MgHgO2 (C2/c)

The starting structure is a calculated one from the Alexandria database (agm003624015).

Method
PBEsol: plane-wave DFT (VASP), gave the structure
HSE06: hybrid DFT (VASP), at the PBEsol geometry
SevenNet-l3i5: machine-learned potential, relaxed for itself
r2SCAN: meta-GGA DFT (VASP), relaxed for itself

Computing times, on virtual CPUs of a shared AMD EPYC server
Method | k-points | One run
PBEsol (VASP) | 7×4×7 | 60 s on 1 CPU
OFR2 (VASP) | 7×4×7 | 94 s on 1 CPU
r2SCAN (VASP) | 7×4×7 | 2.2 min on 2 CPUs
DD-RSH-CAM (VASP) | 4×3×4 | 3.5 min on 12 CPUs
HSE06 (VASP) | 5×3×5 | 5.5 min on 16 CPUs
HSE06+BSE (VASP) | 9×5×9 | 31 min on 16 CPUs
SevenNet-l3i5 | n/a | under 1 s on 1 CPU
One run is the wall time to compute the 8-atom cell from scratch, at fixed geometry with those k-points, plus any analysis of its bands, orbitals and charges, which differs between methods. One run of DD-RSH-CAM (VASP) leaves out the run for its permittivity. Semilocal runs correct the energies, forces and stresses of HSE06 (VASP) for a coarse k-mesh, and a single run's time leaves them out. The time of a method with +BSE in its name includes its semilocal bands and screening, but not the run whose gap it borrows.

Spin-orbit coupling is left out of the properties listed below, though the crystal holds Hg. The HSE06 k-mesh is coarse, which can put its gap about 0.05 eV off.

Structure
Monoclinic, C2/c (No. 15), with a = 12.466 Å, b = 3.140 Å, c = 5.714 Å, β = 111.2°
O 8f (0.1608, 0.238, 0.601)
Mg 4c (1/4, 1/4, 0)
Hg 4a (0, 0, 0)

Mg has 6 O at 2.09 to 2.15 Å.

Properties
Band gap (eV): PBEsol gives 1.82, HSE06 gives 3.22, r2SCAN gives 2.24
Formation energy (eV/atom): PBEsol gives −1.553, SevenNet-l3i5 gives −1.420, r2SCAN gives −1.658
Volume per atom (Å³): PBEsol gives 13.03, SevenNet-l3i5 gives 13.83, r2SCAN gives 13.06
Bulk modulus (GPa): PBEsol gives 101, SevenNet-l3i5 gives 91
Harmonic-mean electron mass (m_e): PBEsol gives 0.467, r2SCAN gives 0.480
Harmonic-mean hole mass (m_e): PBEsol gives 1.06, r2SCAN gives 1.12
Shear modulus (GPa): PBEsol gives 40, SevenNet-l3i5 gives 33
Debye temperature from elasticity (K): PBEsol gives 314, SevenNet-l3i5 gives 290
Highest TO phonon at Γ (cm⁻¹): PBEsol gives 630, SevenNet-l3i5 gives 617, r2SCAN gives 639

In PBEsol the gap is indirect; the valence edge is mainly O p. Excitons were added by the Bethe-Salpeter equation (HSE06+BSE, in VASP), on r2SCAN bands moved rigidly to the gap of HSE06. In tests, such excitons' binding energies lay 10 to 90% above those of published calculations. The ions are held still. In a polar crystal their screening weakens the real binding, at times severalfold if it is well under 1 eV. The equation's k-mesh and limited bands can put its refractive index 5% off, or 10% near the absorption edge. HSE06's gap is often 1 to 3 eV too narrow in a wide-gap crystal, and about 1 eV in a thin film, which puts the excitons too low by as much, and an index up to 15% too high. In HSE06+BSE, the lowest direct exciton's binding energy is 0.50 eV and the mean refractive index at 589 nm is 2.40. The binding energy counts from the smallest direct gap, and that exciton is dark or weak.

Stability
At 0 K, PBEsol finds no imaginary vibration at the zone centre.